Crystal record: Al2Sn (Fm-3m)

This crystal was modelled from Mg2Sn (Fm-3m) by replacing Mg by Al.

How was it computed?
r2SCAN: meta-GGA DFT (our DFT code), gave the structure
PBEsol: plane-wave DFT (our DFT code), relaxed for itself
MACE-MPA-0: machine-learned potential, relaxed for itself
r2SCAN+D3(BJ)-ATM: meta-GGA DFT (our DFT code), relaxed for itself

Computing times, on virtual CPUs of a shared Intel Xeon (Granite Rapids) server
Method | k-points | One run
r2SCAN (our DFT code) | 9×9×9 | 13 s on 1 CPU
r2SCAN (VASP) | 9×9×9 | not given
PBEsol (our DFT code) | 9×9×9 | 7.2 s on 1 CPU
r2SCAN+D3(BJ)-ATM (our DFT code) | 9×9×9 | 7 s on 1 CPU
MACE-MPA-0 | n/a | under 1 s on 1 CPU
One run is the wall time to compute the 3-atom cell from scratch, at fixed geometry with those k-points, plus any analysis of its bands, orbitals and charges, which differs between methods.

A machine-learned potential finds that this structure, once disturbed, distorts and gains at least 175 meV per atom. The density of states is a broadened average over interpolated bands, and can be 20% or more from the value at the Fermi level itself. The orbitals' densities at the program's own Fermi level add up to more than the r2SCAN density of states. Two such values in three are over 10% too low, and some by half. The Fermi velocity is from interpolated bands, which at times puts it 10 to 20% too low.

Where are the atoms?
The crystal is cubic (Fm-3m). Its primitive cell in JSON:
{"lattice_angstrom": [[0.0, 3.3226, 3.3226], [3.3226, 0.0, 3.3226], [3.3226, 3.3226, 0.0]], "species": ["Al", "Al", "Sn"], "fractional": [[0.25, 0.25, 0.25], [0.75, 0.75, 0.75], [0.0, 0.0, 0.0]]}

What is known of its stability?
At 0 K, PBEsol finds it unstable against strain. In r2SCAN it is unstable against its elements.

What does the calculation predict?
Property | r2SCAN | PBEsol | MACE-MPA-0 | r2SCAN+D3(BJ)-ATM
Formation energy (eV/atom) | 0.382 | 0.309 | 0.313 | 0.401
Volume per atom (Å³) | 24.45 | 24.09 | 24.42 | 24.06
Density of states at E_F (states/eV per atom) | 0.25 | 0.27 | n/a | 0.26
Highest phonon at Γ (cm⁻¹) | n/a | 186 | 166 | 188
Mean Fermi velocity (10⁵ m/s) | 8.1 | 8.0 | n/a | 8.2

It has no band gap in r2SCAN. With 13×13×13 k-points in place of 9×9×9, r2SCAN gives a density of states at E_F of 0.29 states/eV per atom.